Computed properties of Ti6NbMoGe4 (C2/m)

This crystal was modelled from Ti3MoGe2 (Cmmm) by replacing 50% of the Mo by Ta in an ordered pattern, then replacing Ta by Nb.

Method
The geometry is from r2SCAN (500 eV cutoff) under symmetry constraints. Values from the hybrid HSE06 and PBEsol follow a separate relaxation.

Computing times, on virtual CPUs of a shared Intel Xeon server
Method | k-points | One run
r2SCAN | 6×6×5 | 1.8 min on 2 CPUs
PBEsol | 6×6×5 | 2.5 min on 1 CPU
r2SCAN+SOC | 6×6×5 | 4.5 min on 2 CPUs
HSE06 | 6×6×5 | 3 min on 8 CPUs
One run is the wall time to compute the 12-atom cell from scratch, at fixed geometry with those k-points, plus any analysis of its bands, orbitals and charges, which differs between methods.

HSE06 tends to make a metal's bands too wide and its moments too large, so a GGA is often nearer to measurement. The density of states is a broadened average over interpolated bands, and can be 20% or more from the value at the Fermi level itself.

Properties
Formation energy (eV/atom): r2SCAN gives −0.542, HSE06 gives −0.553, PBEsol gives −0.570
Volume per atom (Å³): r2SCAN gives 15.75, HSE06 gives 15.61, PBEsol gives 15.36
Bulk modulus (GPa): PBEsol gives 154
Density of states within 0.4 eV of E_F (states/eV per atom): r2SCAN gives 0.69, HSE06 gives 0.58, PBEsol gives 0.71
Shear modulus (GPa): PBEsol gives 65
Debye temperature from elasticity (K): PBEsol gives 410

It has no band gap in r2SCAN, and the states at the Fermi level are mainly Ti d. It has none in HSE06 either. The machine-learned potential PET-OMat-S disagrees on the shear modulus, giving 48 GPa.

Stability
At 0 K, r2SCAN finds no imaginary vibration at the zone centre.

Structure
The crystal is monoclinic (C2/m). Its primitive cell in fractional coordinates:
a, b, c = 5.491, 5.491, 6.718 Å; α, β, γ = 103.97°, 76.03°, 100.67°
Ti 0 0 0
Ti 0.5 0.5 0
Ti 0.1594 0.8333 0.3488
Ti 0.6667 0.3406 0.3488
Ti 0.3333 0.6594 0.6512
Ti 0.8406 0.1667 0.6512
Ge 0.3285 0.1715 0.6916
Ge 0.825 0.675 0.6937
Ge 0.6715 0.8285 0.3084
Ge 0.175 0.325 0.3063
Nb 0.5 0 0
Mo 0 0.5 0